Relaxed structures: MgAl2O4

In MgAl2O4, one Mg atom in 8 was replaced by Y or Er. All runs used one cell of 56 atoms, in which the atoms and the lattice relaxed.

Y substituting for Mg in MgAl2O4 (Fd-3m), 1 in 8, spin-polarized, relaxed in PBEsol (our DFT code):
{"group": "P-43m", "cell": {"a": 8.186}, "sites": [["Al", "4e", 0.3761, 0.3761, 0.6239], ["Al", "12i", 0.1279, 0.1279, 0.6191], ["Mg", "3c", 0, 0.5, 0.5], ["Mg", "4e", 0.2521, 0.2521, 0.2521], ["O", "4e", 0.1468, 0.1468, 0.8532], ["O", "4e", 0.3894, 0.3894, 0.3894], ["O", "12i", 0.1103, 0.1103, 0.3865], ["O", "12i", 0.1402, 0.3631, 0.6369], ["Y", "1a", 0, 0, 0]]}

Y substituting for Mg in MgAl2O4 (Fd-3m), 1 in 8, spin-polarized, relaxed in r2SCAN (VASP):
{"group": "P-43m", "cell": {"a": 8.16}, "sites": [["Al", "4e", 0.3762, 0.3762, 0.6238], ["Al", "12i", 0.1281, 0.1281, 0.619], ["Mg", "3c", 0, 0.5, 0.5], ["Mg", "4e", 0.2522, 0.2522, 0.2522], ["O", "4e", 0.1476, 0.1476, 0.8524], ["O", "4e", 0.3894, 0.3894, 0.3894], ["O", "12i", 0.1103, 0.1103, 0.3865], ["O", "12i", 0.1404, 0.3633, 0.6367], ["Y", "1a", 0, 0, 0]]}

Y substituting for Mg in MgAl2O4 (Fd-3m), 1 in 8, spin-polarized, relaxed in LDA (CP2K):
{"group": "P-43m", "cell": {"a": 8.118}, "sites": [["Al", "4e", 0.3761, 0.3761, 0.6239], ["Al", "12i", 0.1278, 0.1278, 0.6193], ["Mg", "3c", 0, 0.5, 0.5], ["Mg", "4e", 0.252, 0.252, 0.252], ["O", "4e", 0.1468, 0.1468, 0.8532], ["O", "4e", 0.3898, 0.3898, 0.3898], ["O", "12i", 0.1098, 0.1098, 0.387], ["O", "12i", 0.1406, 0.3625, 0.6375], ["Y", "1a", 0, 0, 0]]}

Er substituting for Mg in MgAl2O4 (Fd-3m), 1 in 8, spin-polarized, relaxed in PBEsol (our DFT code):
{"group": "P-43m", "cell": {"a": 8.163}, "sites": [["Al", "4e", 0.376, 0.376, 0.624], ["Al", "12i", 0.1277, 0.1277, 0.6208], ["Er", "1a", 0, 0, 0], ["Mg", "3c", 0, 0.5, 0.5], ["Mg", "4e", 0.2508, 0.2508, 0.2508], ["O", "4e", 0.1492, 0.1492, 0.8508], ["O", "4e", 0.389, 0.389, 0.389], ["O", "12i", 0.1109, 0.1109, 0.3878], ["O", "12i", 0.1404, 0.3642, 0.6358]]}
